Relaxed structures: HfZr3O8

A uniaxial stress strained HfZr3O8 along [010]. Positive strain is tensile. Indices refer to the conventional cell of the ordered crystal (C2/m). On the tetragonal axes of the simpler crystal in which Zr and Hf aren't told apart, [010] is of the type <001>. The atoms and the rest of the lattice relaxed, so that the only stress is the imposed one.

HfZr3O8 (C2/m), -1.5% uniaxial strain along [010], relaxed in PBEsol (VASP):
{"group": "C2/m", "cell": {"a": 9.733, "b": 6.367, "c": 4.868, "beta": 90.06}, "sites": [["Hf", "2d", 0, 0.5, 0.5], ["O", "4i", 0.1517, 0, 0.8062], ["O", "4i", 0.152, 0.5, 0.802], ["O", "8j", 0.0973, 0.2524, 0.3056], ["Zr", "2c", 0, 0, 0.5], ["Zr", "4e", 0.25, 0.25, 0]]}

HfZr3O8 (C2/m), -3% uniaxial strain along [010], relaxed in PBEsol (VASP):
{"group": "C2/m", "cell": {"a": 9.783, "b": 6.27, "c": 4.893, "beta": 90.05}, "sites": [["Hf", "2d", 0, 0.5, 0.5], ["O", "4i", 0.1512, 0, 0.8053], ["O", "4i", 0.1514, 0.5, 0.8012], ["O", "8j", 0.0979, 0.2523, 0.3048], ["Zr", "2c", 0, 0, 0.5], ["Zr", "4e", 0.25, 0.25, 0]]}

HfZr3O8 (C2/m), -4.5% uniaxial strain along [010], relaxed in PBEsol (VASP):
{"group": "C2/m", "cell": {"a": 9.834, "b": 6.173, "c": 4.917, "beta": 90.04}, "sites": [["Hf", "2d", 0, 0.5, 0.5], ["O", "4i", 0.1509, 0, 0.804], ["O", "4i", 0.1509, 0.5, 0.8], ["O", "8j", 0.0983, 0.2522, 0.3036], ["Zr", "2c", 0, 0, 0.5], ["Zr", "4e", 0.25, 0.25, 0]]}

HfZr3O8 (C2/m), -4.5% uniaxial strain along [010], other dimensions held, relaxed in PBEsol (VASP):
{"group": "C2/m", "cell": {"a": 9.686, "b": 6.173, "c": 4.843, "beta": 90.06}, "sites": [["Hf", "2d", 0, 0.5, 0.5], ["O", "4i", 0.1505, 0, 0.804], ["O", "4i", 0.1508, 0.5, 0.7998], ["O", "8j", 0.0985, 0.2523, 0.3034], ["Zr", "2c", 0, 0, 0.5], ["Zr", "4e", 0.25, 0.25, 0]]}
